Relaxed structures: TaVN2

In TaVN2, every V atom was replaced by Ti, Cr, Nb or Mo. Each began in the structure of TaVN2, and the atoms and the lattice relaxed within its symmetry.

TaTiN2 (P-6), relaxed in PBE (GPAW):
{"group": "P-6", "cell": {"a": 5.164, "c": 5.732}, "sites": [["N", "6l", 0.0604, 0.333, 0.2487], ["Ta", "1d", "1/3", "2/3", 0.5], ["Ta", "2i", "2/3", "1/3", 0.2507], ["Ti", "1a", 0, 0, 0], ["Ti", "1b", 0, 0, 0.5], ["Ti", "1c", "1/3", "2/3", 0]]}

TaNbN2 (P-6), relaxed in PBE (GPAW):
{"group": "P-6", "cell": {"a": 5.23, "c": 5.834}, "sites": [["N", "6l", 0.0581, 0.3344, 0.2507], ["Nb", "1a", 0, 0, 0], ["Nb", "1b", 0, 0, 0.5], ["Nb", "1c", "1/3", "2/3", 0], ["Ta", "1d", "1/3", "2/3", 0.5], ["Ta", "2i", "2/3", "1/3", 0.2511]]}

TaTiN2 (P-6), held on the lattice of TaVN2, relaxed in PBE (GPAW):
{"group": "P-6", "cell": {"a": 5.093, "c": 5.595}, "sites": [["N", "6l", 0.0625, 0.3319, 0.2479], ["Ta", "1d", "1/3", "2/3", 0.5], ["Ta", "2i", "2/3", "1/3", 0.2503], ["Ti", "1a", 0, 0, 0], ["Ti", "1b", 0, 0, 0.5], ["Ti", "1c", "1/3", "2/3", 0]]}
